Cubic AgCu2Sn from first principles

The starting structure is that of Cu3Sn (Fm-3m), with 1/3 of the Cu replaced by Ag in one ordered arrangement.

PBEsol: plane-wave DFT (Quantum ESPRESSO), gave the structure
MACE-MPA-0: machine-learned potential, relaxed for itself
PBE: plane-wave DFT (VASP), relaxed for itself

Computing times, on virtual CPUs of a shared server
Method | k-points | One run
PBEsol (Quantum ESPRESSO) | 11×11×11 | 1.9 min on 4 CPUs
PBE (VASP) | 11×11×11 | not given
revTPSS (VASP) | 11×11×11 | not given
MACE-MPA-0 | n/a | under 1 s on 1 CPU
One run is the wall time to compute the 4-atom cell from scratch, at fixed geometry with those k-points, plus any analysis of its bands, orbitals and charges, which differs between methods.

A machine-learned potential finds that this structure, once disturbed, distorts and gains at least 76 meV per atom. The density of states is a broadened average over interpolated bands, and can be 20% or more from the value at the Fermi level itself. The Fermi velocity is from interpolated bands, which at times puts it 10 to 20% too low.

Formation energy (eV/atom): PBEsol gives 0.111, MACE-MPA-0 gives 0.122, PBE gives 0.122
Volume per atom (Å³): PBEsol gives 15.44, MACE-MPA-0 gives 16.36, PBE gives 16.45
Density of states at E_F (states/eV per atom): PBEsol gives 0.22, PBE gives 0.23
Mean Fermi velocity (10⁵ m/s): PBEsol gives 11.9, PBE gives 11.4

It has no band gap in PBEsol.

At 0 K, MACE-MPA-0 finds it unstable against strain. In PBEsol it is unstable against its elements.

Cubic, F-43m (No. 216), with a = 6.275 Å
Cu 4b (0, 0, 1/2), 4d (1/4, 1/4, 3/4)
Ag 4c (1/4, 1/4, 1/4)
Sn 4a (0, 0, 0)